SrMg2PtZn (I4mm)

This crystal was built from SrMg2PtIn (I4mm) by replacing In by Zn.

Structure relaxed by r2SCAN in our DFT code. Relaxed separately: PBEsol (our DFT code).

Computing times, on virtual CPUs of a shared AMD EPYC server
Method | k-points | One run
r2SCAN (our DFT code) | 9×9×9 | 65 s on 1 CPU
PBEsol (our DFT code) | 9×9×9 | 29 s on 1 CPU
r2SCAN+SOC (VASP) | 9×9×9 | not given
OFR2 (VASP) | 9×9×9 | not given
HSE06 (our DFT code) | 7×7×7 | 58 s on 4 CPUs
One run is the wall time to compute the 5-atom cell from scratch, at fixed geometry with those k-points, plus any analysis of its bands, orbitals and charges, which differs between methods.

The plasma energy is the unscreened one, from the bands' slopes on the Fermi surface, which was sampled on a fine grid of its own, and not on the k-mesh. It is not the plasmon's energy, which is shifted by transitions between bands. Among metals that have been measured, Drude fits to optical data mostly come within 10% of such values for simple and noble metals. They are up to about 40% lower for transition metals and their compounds, and lower still for strongly correlated ones. The mean over directions is a root mean square. Spin-orbit coupling can matter with Pt: in tests on metals with 5d elements, it lowered the plasma energy by 5% typically and 17% at most. The resistivity is only the part that phonons cause in a perfect, ordered crystal, by the Boltzmann equation with harmonic phonons and no thermal expansion. In tests, half of 74 compounds measured 1.1 to 2 times r2SCAN's value, or 1.2 to 2.1 times PBEsol's, in part from their defects. A quarter measured more, carbides often several times as much, and a few about a third less than was computed. Spin-orbit coupling is left out, and can matter with Pt: in tests with Ta, W, Re, Ir and Pt, leaving it out put the resistivity 4 to 36% low. The mean over directions is the inverse of the mean conductivity, and is near a polycrystal's value.

Property | Method and value
Formation energy (eV/atom) | r2SCAN gives −0.531, PBEsol gives −0.463
Volume per atom (Å³) | r2SCAN gives 22.85, PBEsol gives 22.40
Resistivity from phonons at 300 K (mean over directions), in μΩ cm | r2SCAN gives 14.0, PBEsol gives 14.4
Drude plasma energy (mean over directions), in eV | r2SCAN gives 5.12, PBEsol gives 5.04

It has no band gap in r2SCAN. It has none in HSE06 either.

At 0 K, r2SCAN finds no imaginary vibration in a supercell of 135 atoms.

The crystal is tetragonal (I4mm). Its primitive cell in JSON:
{"lattice_angstrom": [[0.0, -4.3607, 0.0], [-4.3607, 0.0, 0.0], [2.1803, -2.1803, -6.0091]], "species": ["Mg", "Mg", "Sr", "Zn", "Pt"], "fractional": [[0.7287, 0.7713, 0.5426], [0.2287, 0.2713, 0.5426], [0.9927, 0.0073, 0.0146], [0.3866, 0.6134, 0.2267], [0.5973, 0.4027, 0.8055]]}